Relaxed structures: Pb4S3Se

One point defect at a time was put into Pb4S3Se: Pb vacancy (site 2 of 4); Se-on-Pb antisite (site 3 of 4); O interstitial. The perfect cell has 32 atoms. Its lattice was held, and the atoms relaxed.

Pb4S3Se (Cmmm), relaxed in r2SCAN:
{"group": "Cmmm", "cell": {"a": 8.522, "b": 24.107, "c": 4.261}, "sites": [["Pb", "2a", 0, 0, 0], ["Pb", "2b", 0, 0.5, 0], ["Pb", "4i", 0, 0.2517, 0], ["Pb", "8q", 0.243, 0.3751, 0.5], ["S", "4f", 0.25, 0.25, 0.5], ["S", "4h", 0.2496, 0.5, 0.5], ["S", "4i", 0, 0.3762, 0], ["Se", "4i", 0, 0.1261, 0]]}

Pb4S3Se (Cmmm), relaxed in PBEsol:
{"group": "Cmmm", "cell": {"a": 8.42, "b": 23.819, "c": 4.208}, "sites": [["Pb", "2a", 0, 0, 0], ["Pb", "2b", 0, 0.5, 0], ["Pb", "4i", 0, 0.252, 0], ["Pb", "8q", 0.2429, 0.3751, 0.5], ["S", "4f", 0.25, 0.25, 0.5], ["S", "4h", 0.2498, 0.5, 0.5], ["S", "4i", 0, 0.3762, 0], ["Se", "4i", 0, 0.1261, 0]]}

A neutral Pb vacancy (site 2 of 4) in Pb4S3Se (Cmmm), 32-atom cell, relaxed in r2SCAN:
{"group": "Cmmm", "cell": {"a": 8.522, "b": 24.107, "c": 8.521}, "sites": [["Pb", "2a", 0, 0, 0], ["Pb", "2c", 0, 0.5, 0.5], ["Pb", "2d", 0, 0, 0.5], ["Pb", "4i", 0, 0.2536, 0], ["Pb", "4j", 0, 0.251, 0.5], ["Pb", "16r", 0.2406, 0.3777, 0.2457], ["S", "4i", 0, 0.3726, 0], ["S", "4j", 0, 0.3753, 0.5], ["S", "8m", 0.25, 0.25, 0.2522], ["S", "8o", 0.2356, 0, 0.2664], ["Se", "4i", 0, 0.1249, 0], ["Se", "4j", 0, 0.124, 0.5]]}

A neutral Pb vacancy (site 2 of 4) in Pb4S3Se (Cmmm), 32-atom cell, relaxed in PBEsol:
{"group": "Cmmm", "cell": {"a": 8.42, "b": 23.819, "c": 8.417}, "sites": [["Pb", "2a", 0, 0, 0], ["Pb", "2c", 0, 0.5, 0.5], ["Pb", "2d", 0, 0, 0.5], ["Pb", "4i", 0, 0.2536, 0], ["Pb", "4j", 0, 0.2511, 0.5], ["Pb", "16r", 0.2405, 0.3782, 0.2459], ["S", "4i", 0, 0.3729, 0], ["S", "4j", 0, 0.3756, 0.5], ["S", "8m", 0.25, 0.25, 0.2519], ["S", "8o", 0.2399, 0, 0.2622], ["Se", "4i", 0, 0.1253, 0], ["Se", "4j", 0, 0.1252, 0.5]]}

A neutral Se-on-Pb antisite (site 3 of 4) in Pb4S3Se (Cmmm), 32-atom cell, relaxed in r2SCAN:
32
Lattice="0 0 -8.5212 -8.5218 0 0 -4.2609 12.0537 0" pbc="T T T"
Se -4.185 9.043 -8.513
Pb -8.556 11.977 -8.483
Pb -4.26 12.02 -8.483
Pb -4.304 6.014 -8.437
Se -8.46 3.102 -8.329
S -2.048 0.092 -6.391
Se -7.086 2.907 -6.391
Pb -2.462 2.999 -6.391
S -2.26 5.876 -6.391
S -6.318 6.296 -6.391
Pb -10.518 8.981 -6.391
Pb -6.392 9.056 -6.391
S -10.464 11.71 -6.391
Se -8.46 3.102 -4.453
Pb -4.304 6.014 -4.345
Se -4.185 9.043 -4.269
Pb -8.556 11.977 -4.299
Pb -4.26 12.02 -4.299
Pb -8.501 6.153 -4.237
S -8.443 9.093 -4.207
S -4.205 2.99 -4.101
S -1.963 0.05 -2.13
S -6.307 0.082 -2.13
Pb -2.321 2.941 -2.13
Pb -6.277 2.951 -2.13
S -10.555 6.1 -2.13
S -6.491 6.077 -2.13
Pb -10.569 8.98 -2.13
Pb -6.403 9.034 -2.13
S -4.205 2.99 -0.16
S -8.443 9.093 -0.053
Pb -8.501 6.153 -0.024

A neutral Se-on-Pb antisite (site 3 of 4) in Pb4S3Se (Cmmm), 32-atom cell, relaxed in PBEsol:
32
Lattice="0 0 -8.4165 -8.4204 0 0 -4.2102 11.9095 0" pbc="T T T"
Pb -4.25 5.934 -8.381
Pb -8.405 6.074 -8.387
Pb -12.598 11.869 -8.378
Pb -8.436 11.859 -8.388
Se -8.326 3.039 -8.25
S -2.053 0.104 -6.312
Se -6.911 2.912 -6.312
Pb -2.382 2.971 -6.312
S -2.114 5.836 -6.312
S -6.313 6.215 -6.312
Pb -10.411 8.882 -6.312
Pb -6.339 8.967 -6.312
S -10.41 11.618 -6.312
Se -8.326 3.039 -4.374
Pb -4.25 5.934 -4.244
Pb -8.405 6.074 -4.238
Se -4.161 8.913 -4.208
S -8.37 8.976 -4.169
Pb -12.598 11.869 -4.247
Pb -8.436 11.859 -4.237
S -4.16 2.949 -4.087
S -6.262 0.038 -2.104
S -2 0.01 -2.104
Pb -2.281 2.948 -2.104
Pb -6.219 2.967 -2.104
S -6.31 5.946 -2.104
S -10.511 5.97 -2.104
Pb -10.45 8.899 -2.104
Pb -6.338 8.953 -2.104
S -4.16 2.949 -0.121
Se -4.161 8.913 0
S -8.37 8.976 -0.039

A neutral O interstitial in Pb4S3Se (Cmmm), 32-atom cell, relaxed in r2SCAN:
33
Lattice="0 0 -8.5212 -8.5218 0 0 -4.2609 12.0537 0" pbc="T T T"
S -4.189 3.009 -8.482
Pb -4.265 5.982 -8.5
Se -4.303 9.002 -8.493
Pb -8.422 12.05 -8.417
Pb -6.309 2.973 -6.391
Pb -2.163 3.056 -6.391
S -6.406 6.029 -6.391
S -2.153 6.029 -6.391
Pb -6.47 8.986 -6.391
Pb -10.606 9.068 -6.391
S -10.558 12.049 -6.391
S -6.204 12.04 -6.391
Pb -8.422 12.05 -4.365
S -4.189 3.009 -4.3
Pb -4.265 5.982 -4.282
Pb -8.533 6.081 -4.259
Se -4.303 9.002 -4.289
S -8.562 9.106 -4.25
Se -8.459 3.074 -4.23
Pb -4.278 12.016 -4.239
S -2.075 0.053 -2.13
S -5.935 0.342 -2.13
Pb -2.181 3.002 -2.13
Pb -6.35 3.216 -2.13
S -2.158 6.008 -2.13
S -6.427 6.165 -2.13
Pb -10.676 8.948 -2.13
Pb -6.498 9.081 -2.13
O -11.46 11.334 -2.13
Se -8.459 3.074 -0.031
Pb -8.533 6.081 -0.001
S -8.562 9.106 -0.01
Pb -4.278 12.016 -0.022

A neutral O interstitial in Pb4S3Se (Cmmm), 32-atom cell, relaxed in PBEsol:
33
Lattice="0 0 -8.4165 -8.4204 0 0 -4.2102 11.9095 0" pbc="T T T"
S -4.153 2.963 -8.388
Pb -4.221 5.909 -8.399
Pb -8.433 6.019 -8.415
Se -4.253 8.889 -8.386
Pb -4.101 0 -8.317
Pb -6.232 2.943 -6.312
Pb -2.132 3.02 -6.312
S -6.331 5.953 -6.312
S -2.118 5.96 -6.312
Pb -6.4 8.885 -6.312
Pb -10.482 8.957 -6.312
S -10.455 11.905 -6.312
S -6.133 11.898 -6.312
Pb -4.101 0 -4.308
Se -8.37 3.033 -4.185
S -4.153 2.963 -4.237
Pb -4.221 5.909 -4.226
Pb -8.433 6.019 -4.21
Se -4.253 8.889 -4.239
S -8.462 8.99 -4.194
Pb -4.207 11.884 -4.199
S -2.067 0.048 -2.104
S -5.865 0.358 -2.104
Pb -2.154 2.963 -2.104
Pb -6.266 3.196 -2.104
S -2.132 5.918 -2.104
S -6.337 6.095 -2.104
Pb -10.538 8.816 -2.104
Pb -6.411 8.994 -2.104
O -11.32 11.179 -2.104
Se -8.37 3.033 -0.023
S -8.462 8.99 -0.014
Pb -4.207 11.884 -0.009
